Computed properties of Cd4SbAsI2 (I-4)

Cd4SbAsI2 was built from Cd2AsI (I-42d) by replacing 50% of the As by Sb in an ordered pattern.

How was it computed?
Our DFT code relaxed the cell in HSE06, with our DFT code's soft PAW datasets, plane waves to 420 eV, Gaussian smearing of 0.02 eV, and energies, forces and stresses corrected to twice the k-points along each axis by r2SCAN's change. A copy was also relaxed with r2SCAN (our DFT code).

Computing times, on virtual CPUs of a shared Intel Xeon server
Method | k-points | One run
HSE06 (our DFT code) | 3×3×3 | 2.8 min on 2 CPUs
r2SCAN (our DFT code) | 5×5×5 | 2.4 min on 2 CPUs
r2SCAN+SOC (our DFT code) | 5×5×5 | 3.7 min on 8 CPUs
SCAN+rVV10 (VASP) | 5×5×5 | not given
DD-RSH-CAM (our DFT code) | 3×3×3 | 5.2 min on 2 CPUs
One run is the wall time to compute the 8-atom cell from scratch, at fixed geometry with those k-points, plus any analysis of its bands, orbitals and charges, which differs between methods. One run of DD-RSH-CAM (our DFT code) leaves out the run for its permittivity. Semilocal runs correct the energies, forces and stresses of HSE06 (our DFT code) for a coarse k-mesh, and a single run's time leaves them out.

Spin-orbit coupling is left out of the properties listed below, though the crystal holds I and Sb. The formation energy's elemental references include the I2 molecule. The HSE06 k-mesh is coarse, which can put its gap about 0.05 eV off.

Where are the atoms?
The crystal is tetragonal (I-4). Its primitive cell in JSON:
{"lattice_angstrom": [[-3.3009, 3.3009, 6.691], [3.3009, -3.3009, 6.691], [3.3009, 3.3009, -6.691]], "species": ["Sb", "As", "Cd", "Cd", "Cd", "Cd", "I", "I"], "fractional": [[0.75, 0.25, 0.5], [0.0, 0.0, 0.0], [0.6919, 0.6402, 0.574], [0.3598, 0.9338, 0.0518], [0.0662, 0.1179, 0.426], [0.8821, 0.3081, 0.9482], [0.25, 0.75, 0.5], [0.5, 0.5, 0.0]]}

What does the calculation predict?
Property | Method and value
Band gap (eV) | HSE06 gives 1.40, r2SCAN gives 1.08
Formation energy (eV/atom) | HSE06 gives −0.411, r2SCAN gives −0.420
Volume per atom (Å³) | HSE06 gives 36.45, r2SCAN gives 36.05

In HSE06 the gap is nearly direct. Local-orbital LDA in the program CP2K disagrees on the band gap, giving 0.58 eV. PBEsol in our DFT code disagrees on the band gap, giving 0.59 eV.

What is known of its stability?
At 0 K, HSE06 finds no imaginary vibration at the zone centre.